Relaxed structures: Zr2S3Te

Biaxial strain was applied to Zr2S3Te in the (010) plane. Positive strain is tensile. Indices refer to the conventional cell of the ordered crystal (Pmn21). The atoms and the rest of the lattice relaxed, so that the only stress is the imposed one.

Zr2S3Te (Pmn21), relaxed in LDA (CP2K):
{"group": "Pmn2_1", "cell": {"a": 3.536, "b": 12.704, "c": 6.177}, "sites": [["S", "2a", 0, 0.1151, 0.173], ["S", "2a", 0, 0.3831, 0.8174], ["S", "2a", 0, 0.6253, 0.8325], ["Te", "2a", 0, 0.8406, 0.1763], ["Zr", "2a", 0, 0.4869, 0.1574], ["Zr", "2a", 0, 0.9949, 0.8434]]}

Zr2S3Te (Pmn21), -1% biaxial strain in the (010) plane, relaxed in rev-vdW-DF2 (VASP):
{"group": "Pmn2_1", "cell": {"a": 3.559, "b": 13.141, "c": 6.217}, "sites": [["S", "2a", 0, 0.1142, 0.1747], ["S", "2a", 0, 0.3849, 0.815], ["S", "2a", 0, 0.6235, 0.8294], ["Te", "2a", 0, 0.8437, 0.1796], ["Zr", "2a", 0, 0.4876, 0.1554], ["Zr", "2a", 0, 0.9941, 0.846]]}

Zr2S3Te (Pmn21), -1% biaxial strain in the (010) plane, relaxed in LDA (CP2K):
{"group": "Pmn2_1", "cell": {"a": 3.501, "b": 12.814, "c": 6.115}, "sites": [["S", "2a", 0, 0.1151, 0.1756], ["S", "2a", 0, 0.3832, 0.8149], ["S", "2a", 0, 0.625, 0.8308], ["Te", "2a", 0, 0.8406, 0.1775], ["Zr", "2a", 0, 0.4874, 0.1555], ["Zr", "2a", 0, 0.9955, 0.8458]]}

Zr2S3Te (Pmn21), -2% biaxial strain in the (010) plane, relaxed in rev-vdW-DF2 (VASP):
{"group": "Pmn2_1", "cell": {"a": 3.524, "b": 13.224, "c": 6.154}, "sites": [["S", "2a", 0, 0.1145, 0.1758], ["S", "2a", 0, 0.3846, 0.814], ["S", "2a", 0, 0.6233, 0.8287], ["Te", "2a", 0, 0.8434, 0.1797], ["Zr", "2a", 0, 0.4884, 0.1546], ["Zr", "2a", 0, 0.9946, 0.8471]]}

Zr2S3Te (Pmn21), -2% biaxial strain in the (010) plane, relaxed in LDA (CP2K):
{"group": "Pmn2_1", "cell": {"a": 3.465, "b": 12.924, "c": 6.053}, "sites": [["S", "2a", 0, 0.1152, 0.1765], ["S", "2a", 0, 0.3831, 0.814], ["S", "2a", 0, 0.6247, 0.8302], ["Te", "2a", 0, 0.8404, 0.1778], ["Zr", "2a", 0, 0.4881, 0.1548], ["Zr", "2a", 0, 0.9958, 0.8466]]}

Zr2S3Te (Pmn21), -3% biaxial strain in the (010) plane, relaxed in rev-vdW-DF2 (VASP):
{"group": "Pmn2_1", "cell": {"a": 3.488, "b": 13.303, "c": 6.091}, "sites": [["S", "2a", 0, 0.1149, 0.1769], ["S", "2a", 0, 0.3843, 0.8131], ["S", "2a", 0, 0.6232, 0.8278], ["Te", "2a", 0, 0.8428, 0.1804], ["Zr", "2a", 0, 0.4892, 0.1537], ["Zr", "2a", 0, 0.9948, 0.8481]]}

Zr2S3Te (Pmn21), -3% biaxial strain in the (010) plane, relaxed in LDA (CP2K):
{"group": "Pmn2_1", "cell": {"a": 3.43, "b": 13.023, "c": 5.991}, "sites": [["S", "2a", 0, 0.1154, 0.1775], ["S", "2a", 0, 0.3829, 0.8133], ["S", "2a", 0, 0.6244, 0.8293], ["Te", "2a", 0, 0.8401, 0.1783], ["Zr", "2a", 0, 0.489, 0.1541], ["Zr", "2a", 0, 0.9961, 0.8475]]}

Zr2S3Te (Pmn21), -3% biaxial strain in the (010) plane, other dimensions held, relaxed in rev-vdW-DF2 (VASP):
{"group": "Pmn2_1", "cell": {"a": 3.488, "b": 13.05, "c": 6.091}, "sites": [["S", "2a", 0, 0.1175, 0.1749], ["S", "2a", 0, 0.3825, 0.8144], ["S", "2a", 0, 0.6256, 0.829], ["Te", "2a", 0, 0.8408, 0.1802], ["Zr", "2a", 0, 0.4885, 0.1549], ["Zr", "2a", 0, 0.994, 0.8466]]}

Zr2S3Te (Pmn21), -3% biaxial strain in the (010) plane, other dimensions held, relaxed in LDA (CP2K):
{"group": "Pmn2_1", "cell": {"a": 3.43, "b": 12.704, "c": 5.991}, "sites": [["S", "2a", 0, 0.1188, 0.176], ["S", "2a", 0, 0.3805, 0.8142], ["S", "2a", 0, 0.6273, 0.8295], ["Te", "2a", 0, 0.8377, 0.1793], ["Zr", "2a", 0, 0.4886, 0.1545], ["Zr", "2a", 0, 0.995, 0.8466]]}
